Trigonal Ba2Cu3 from first principles

Ba2Cu3 was built from Ba2Au3 (R-3m) by replacing Au by Cu.

Structure relaxed by r2SCAN in the program VASP. Relaxed separately: PBEsol (VASP) and the machine-learned potential MACE-MPA-0.

Computing times, on virtual CPUs of a shared Intel Xeon server
Method | k-points | One run
r2SCAN (VASP) | 10×10×10 | not given
r2SCAN (GPAW) | 10×10×10 | 19 min on 6 CPUs
PBEsol (VASP) | 10×10×10 | not given
OFR2 (VASP) | 10×10×10 | not given
MACE-MPA-0 | n/a | under 1 s on 1 CPU
One run is the wall time to compute the 5-atom cell from scratch, at fixed geometry with those k-points, plus any analysis of its bands, orbitals and charges, which differs between methods.

The density of states is a broadened average over interpolated bands, and can be 20% or more from the value at the Fermi level itself.

The crystal is trigonal, R-3m (No. 166, hexagonal axes), with a = 4.458 Å, c = 25.058 Å. Its sites are Ba 6c (0, 0, 0.4148); Cu 3a (0, 0, 0), 6c (0, 0, 0.1666).

Method | Formation energy (eV/atom) | Volume per atom (Å³) | Bulk modulus (GPa) | Density of states at E_F (states/eV per atom)
r2SCAN | 0.070 | 28.75 | n/a | 0.51
PBEsol | 0.093 | 27.16 | n/a | 0.49
MACE-MPA-0 | 0.037 | 29.61 | 26 | n/a

It has no band gap in r2SCAN.

At 0 K, MACE-MPA-0 finds no imaginary vibration in a supercell of 20 atoms. In r2SCAN it is unstable against its elements.